Relaxed structures: KLiNb2O6

In KLiNb2O6, one Nb atom in 6 (site 1 of 2) was replaced by Ti or Zr. All runs used one cell of 30 atoms, in which the atoms and the lattice relaxed.

KLiNb2O6 (C2), relaxed in r2SCAN (VASP):
{"group": "C2", "cell": {"a": 5.26, "b": 9.624, "c": 5.479, "beta": 91.08}, "sites": [["K", "2b", 0, 0.4369, 0.5], ["Li", "2b", 0, 0.7313, 0.5], ["Nb", "2a", 0, 0.1405, 0], ["Nb", "2a", 0, 0.8188, 0], ["O", "4c", 0.1199, 0.9799, 0.1932], ["O", "4c", 0.2275, 0.6955, 0.2192], ["O", "4c", 0.2369, 0.2608, 0.2199]]}

Ti substituting for Nb (site 1 of 2) in KLiNb2O6 (C2), 1 in 6, spin-polarized, relaxed in r2SCAN (VASP):
30
Lattice="5.9022 0 -4.7704 -1.9927 -4.7589 -5.6821 -1.9927 4.7589 -5.6821" pbc="T T T"
O 2.223 -0.275 -14.892
O 0.972 -0.275 -11.999
O 2.948 1.724 -11.802
O 2.926 -2.27 -11.665
Nb 1.248 1.312 -10.881
Nb 1.314 -1.794 -10.699
Nb 3.874 2.965 -10.51
Nb 3.939 -3.447 -10.328
O -0.415 1.706 -9.809
O -0.29 -2.351 -9.681
O 1.592 -0.245 -9.598
O 2.262 2.489 -9.544
O 2.24 -3.035 -9.407
Li -1.749 2.264 -8.45
K -1.574 -0.517 -8.315
K 0.86 4.242 -8.123
Li 1.034 -2.495 -7.989
K 3.59 -0.236 -7.763
Li 3.59 2.918 -7.763
O -0.425 2.408 -6.758
O -0.3 -3.053 -6.629
O 2.25 -2.289 -6.415
O 2.244 1.932 -6.397
O 0.199 -0.261 -6.335
Ti 0.639 -1.984 -5.378
Nb 0.639 1.431 -5.378
O 1.079 -0.261 -4.421
O -0.967 1.932 -4.359
O -0.972 -2.289 -4.342
O -0.314 -0.245 -1.158

Ti substituting for Nb (site 1 of 2) in KLiNb2O6 (C2), 1 in 6, spin-polarized, relaxed in PBEsol (VASP):
30
Lattice="5.8825 0 -4.7571 -1.9991 -4.7273 -5.6823 -1.9991 4.7273 -5.6823" pbc="T T T"
O 2.173 -0.282 -14.878
O 0.968 -0.282 -11.992
O 2.923 1.709 -11.786
O 2.908 -2.263 -11.658
Nb 1.226 1.3 -10.857
Nb 1.289 -1.797 -10.694
Nb 3.851 2.93 -10.493
Nb 3.914 -3.427 -10.33
O -0.433 1.695 -9.795
O -0.316 -2.346 -9.675
O 1.55 -0.252 -9.579
O 2.232 2.464 -9.529
O 2.217 -3.019 -9.401
Li -1.77 2.301 -8.45
K -1.581 -0.504 -8.31
K 0.838 4.223 -8.12
Li 1.027 -2.426 -7.98
K 3.569 -0.227 -7.752
Li 3.569 2.958 -7.752
O -0.427 2.382 -6.756
O -0.31 -3.033 -6.636
O 2.239 -2.284 -6.402
O 2.235 1.909 -6.389
O 0.202 -0.269 -6.338
Ti 0.628 -1.978 -5.374
Nb 0.628 1.413 -5.374
O 1.054 -0.269 -4.41
O -0.979 1.909 -4.358
O -0.983 -2.284 -4.346
O -0.294 -0.252 -1.169

Zr substituting for Nb (site 1 of 2) in KLiNb2O6 (C2), 1 in 6, spin-polarized, relaxed in r2SCAN (VASP):
30
Lattice="6.0421 0 -4.9397 -1.8653 -4.9389 -5.6722 -1.8653 4.9389 -5.6722" pbc="T T T"
O 1.043 -0.185 -11.984
O 3.062 -2.344 -11.901
O 3.167 1.915 -11.9
Nb 1.582 -1.733 -10.864
Nb 1.558 1.384 -10.929
Nb 4.135 3.205 -10.604
Nb 4.16 -3.555 -10.54
O -3.232 -0.185 -10.217
O 0.034 -2.301 -9.775
O 2.116 -0.192 -9.797
O 0.035 1.904 -9.774
O 2.551 -3.024 -9.568
O 2.656 2.595 -9.567
Li -1.498 2.132 -8.364
K -1.483 -0.733 -8.336
Li 1.173 -2.806 -8.164
K 1.159 4.206 -8.192
K 3.792 -0.77 -7.898
Li 3.792 2.231 -7.898
O -0.359 -3.035 -6.754
O -0.359 2.638 -6.753
O 2.359 -2.483 -6.561
O 2.312 2.113 -6.517
O 0.239 -0.058 -6.363
O 5.467 -0.192 -5.999
Zr 0.77 -1.918 -5.428
Nb 0.77 1.621 -5.428
O 1.302 -0.058 -4.494
O -0.818 -2.483 -4.295
O -0.771 2.113 -4.339

Zr substituting for Nb (site 1 of 2) in KLiNb2O6 (C2), 1 in 6, spin-polarized, relaxed in PBEsol (VASP):
30
Lattice="6.0585 0 -4.9706 -1.8359 -4.9151 -5.6656 -1.8359 4.9151 -5.6656" pbc="T T T"
O 1.1 -0.181 -11.996
O 3.105 -2.334 -11.92
O 3.202 1.923 -11.922
Nb 1.629 -1.723 -10.873
Nb 1.608 1.386 -10.935
Nb 4.206 -3.529 -10.569
Nb 4.185 3.192 -10.631
O -3.18 -0.181 -10.203
O 0.093 -2.297 -9.775
O 2.156 -0.183 -9.803
O 0.099 1.914 -9.776
O 2.611 -2.992 -9.582
O 2.709 2.581 -9.584
Li -1.454 2.116 -8.355
K -1.442 -0.777 -8.335
Li 1.21 -2.799 -8.179
K 1.197 4.138 -8.199
K 3.825 -0.819 -7.919
Li 3.825 2.245 -7.919
O -0.344 -3.002 -6.757
O -0.337 2.618 -6.759
O 2.371 -2.474 -6.574
O 2.326 2.116 -6.528
O 0.252 -0.054 -6.364
O 5.494 -0.183 -6.035
Zr 0.796 -1.899 -5.434
Nb 0.796 1.612 -5.434
O 1.339 -0.054 -4.504
O -0.78 -2.474 -4.294
O -0.735 2.116 -4.34
